Relaxed structures: BaSrSTe

In BaSrSTe, every Ba atom was replaced by Ca or Ra. Each began in the structure of BaSrSTe, and the atoms and the lattice relaxed within its symmetry.

BaSrSTe (R3m), relaxed in r2SCAN (our DFT code):
{"group": "R3m", "cell": {"a": 4.621, "c": 22.864}, "sites": [["Ba", "3a", 0, 0, 0], ["S", "3a", 0, 0, 0.7459], ["Sr", "3a", 0, 0, 0.4848], ["Te", "3a", 0, 0, 0.2374]]}

BaSrSTe (R3m), relaxed in rVV10 (VASP):
{"group": "R3m", "cell": {"a": 4.624, "c": 22.897}, "sites": [["Ba", "3a", 0, 0, 0.9996], ["S", "3a", 0, 0, 0.2541], ["Sr", "3a", 0, 0, 0.5156], ["Te", "3a", 0, 0, 0.7625]]}

BaSrSTe (R3m), relaxed in optPBE-vdW (VASP):
{"group": "R3m", "cell": {"a": 4.63, "c": 22.923}, "sites": [["Ba", "3a", 0, 0, 0.0001], ["S", "3a", 0, 0, 0.7459], ["Sr", "3a", 0, 0, 0.4847], ["Te", "3a", 0, 0, 0.2375]]}

BaSrSTe (R3m), relaxed in rSCAN (VASP):
{"group": "R3m", "cell": {"a": 4.618, "c": 22.852}, "sites": [["Ba", "3a", 0, 0, 0.9999], ["S", "3a", 0, 0, 0.2541], ["Sr", "3a", 0, 0, 0.5153], ["Te", "3a", 0, 0, 0.7625]]}

BaSrSTe (R3m), relaxed in optB88-vdW (SIESTA):
{"group": "R3m", "cell": {"a": 4.617, "c": 22.822}, "sites": [["Ba", "3a", 0, 0, 0], ["S", "3a", 0, 0, 0.7461], ["Sr", "3a", 0, 0, 0.4848], ["Te", "3a", 0, 0, 0.2373]]}

CaSrSTe (R3m), relaxed in r2SCAN (our DFT code):
{"group": "R3m", "cell": {"a": 4.375, "c": 21.63}, "sites": [["Ca", "3a", 0, 0, 0.0004], ["S", "3a", 0, 0, 0.2617], ["Sr", "3a", 0, 0, 0.5164], ["Te", "3a", 0, 0, 0.7534]]}

CaSrSTe (R3m), relaxed in rVV10 (VASP):
{"group": "R3m", "cell": {"a": 4.386, "c": 21.711}, "sites": [["Ca", "3a", 0, 0, 0], ["S", "3a", 0, 0, 0.7382], ["Sr", "3a", 0, 0, 0.4833], ["Te", "3a", 0, 0, 0.2467]]}

CaSrSTe (R3m), relaxed in optPBE-vdW (VASP):
{"group": "R3m", "cell": {"a": 4.389, "c": 21.723}, "sites": [["Ca", "3a", 0, 0, 0.9997], ["S", "3a", 0, 0, 0.7383], ["Sr", "3a", 0, 0, 0.4835], ["Te", "3a", 0, 0, 0.2467]]}

CaSrSTe (R3m), relaxed in rSCAN (VASP):
{"group": "R3m", "cell": {"a": 4.375, "c": 21.637}, "sites": [["Ca", "3a", 0, 0, 0.9997], ["S", "3a", 0, 0, 0.7383], ["Sr", "3a", 0, 0, 0.4835], ["Te", "3a", 0, 0, 0.2467]]}

CaSrSTe (R3m), relaxed in optB88-vdW (SIESTA):
{"group": "R3m", "cell": {"a": 4.378, "c": 21.612}, "sites": [["Ca", "3a", 0, 0, 0.9997], ["S", "3a", 0, 0, 0.7382], ["Sr", "3a", 0, 0, 0.4837], ["Te", "3a", 0, 0, 0.2466]]}

RaSrSTe (R3m), relaxed in r2SCAN (our DFT code):
{"group": "R3m", "cell": {"a": 4.686, "c": 23.263}, "sites": [["Ra", "3a", 0, 0, 0.0001], ["S", "3a", 0, 0, 0.7481], ["Sr", "3a", 0, 0, 0.4851], ["Te", "3a", 0, 0, 0.2349]]}

RaSrSTe (R3m), relaxed in rVV10 (VASP):
{"group": "R3m", "cell": {"a": 4.691, "c": 23.305}, "sites": [["Ra", "3a", 0, 0, 0.9997], ["S", "3a", 0, 0, 0.2518], ["Sr", "3a", 0, 0, 0.5153], ["Te", "3a", 0, 0, 0.7651]]}

RaSrSTe (R3m), relaxed in optPBE-vdW (VASP):
{"group": "R3m", "cell": {"a": 4.695, "c": 23.323}, "sites": [["Ra", "3a", 0, 0, 0.0001], ["S", "3a", 0, 0, 0.7481], ["Sr", "3a", 0, 0, 0.485], ["Te", "3a", 0, 0, 0.235]]}

RaSrSTe (R3m), relaxed in rSCAN (VASP):
{"group": "R3m", "cell": {"a": 4.684, "c": 23.256}, "sites": [["Ra", "3a", 0, 0, 0.0002], ["S", "3a", 0, 0, 0.748], ["Sr", "3a", 0, 0, 0.485], ["Te", "3a", 0, 0, 0.235]]}

RaSrSTe (R3m), held on the lattice of BaSrSTe, relaxed in r2SCAN (our DFT code):
{"group": "R3m", "cell": {"a": 4.621, "c": 22.861}, "sites": [["Ra", "3a", 0, 0, 0.9998], ["S", "3a", 0, 0, 0.2515], ["Sr", "3a", 0, 0, 0.5152], ["Te", "3a", 0, 0, 0.7653]]}

RaSrSTe (R3m), held on the lattice of BaSrSTe, relaxed in rVV10 (VASP):
{"group": "R3m", "cell": {"a": 4.625, "c": 22.898}, "sites": [["Ra", "3a", 0, 0, 0.9996], ["S", "3a", 0, 0, 0.2514], ["Sr", "3a", 0, 0, 0.5156], ["Te", "3a", 0, 0, 0.7653]]}

RaSrSTe (R3m), held on the lattice of BaSrSTe, relaxed in optPBE-vdW (VASP):
{"group": "R3m", "cell": {"a": 4.63, "c": 22.922}, "sites": [["Ra", "3a", 0, 0, 0.0002], ["S", "3a", 0, 0, 0.7485], ["Sr", "3a", 0, 0, 0.4847], ["Te", "3a", 0, 0, 0.2348]]}

RaSrSTe (R3m), held on the lattice of BaSrSTe, relaxed in rSCAN (VASP):
{"group": "R3m", "cell": {"a": 4.618, "c": 22.851}, "sites": [["Ra", "3a", 0, 0, 0.9997], ["S", "3a", 0, 0, 0.2515], ["Sr", "3a", 0, 0, 0.5153], ["Te", "3a", 0, 0, 0.7652]]}
